Relaxed structures: ScV2CoH6

In ScV2CoH6, every Sc atom was replaced by Y, In or Er. Each began in the structure of ScV2CoH6, and the atoms and the lattice relaxed within its symmetry.

ScV2CoH6 (Amm2), unstable to distortion according to a learned potential, relaxed in PBE (CP2K):
{"group": "Amm2", "cell": {"a": 4.47, "b": 3.123, "c": 10.805}, "sites": [["Co", "2a", 0, 0, 0.9415], ["H", "2a", 0, 0, 0.4844], ["H", "2b", 0.5, 0, 0.5074], ["H", "4c", 0.2112, 0, 0.8169], ["H", "4c", 0.2163, 0, 0.1839], ["Sc", "2b", 0.5, 0, 0.3324], ["V", "2a", 0, 0, 0.664], ["V", "2b", 0.5, 0, 0.0688]]}

InV2CoH6 (Amm2), unstable to distortion according to a learned potential, relaxed in PBE (CP2K):
{"group": "Amm2", "cell": {"a": 4.741, "b": 3.21, "c": 10.493}, "sites": [["Co", "2a", 0, 0, 0.9232], ["H", "2a", 0, 0, 0.4452], ["H", "2b", 0.5, 0, 0.6474], ["H", "4c", 0.171, 0, 0.7957], ["H", "4c", 0.1804, 0, 0.162], ["In", "2b", 0.5, 0, 0.3619], ["V", "2a", 0, 0, 0.6244], ["V", "2b", 0.5, 0, 0.0826]]}

YV2CoH6 (Amm2), held on the lattice of ScV2CoH6, relaxed in LDA (our DFT code):
{"group": "Amm2", "cell": {"a": 4.346, "b": 3.118, "c": 10.387}, "sites": [["Co", "2a", 0, 0, 0.9374], ["H", "2a", 0, 0, 0.4594], ["H", "2b", 0.5, 0, 0.5408], ["H", "4c", 0.1867, 0, 0.1859], ["H", "4c", 0.1878, 0, 0.8071], ["V", "2a", 0, 0, 0.6431], ["V", "2b", 0.5, 0, 0.086], ["Y", "2b", 0.5, 0, 0.3471]]}
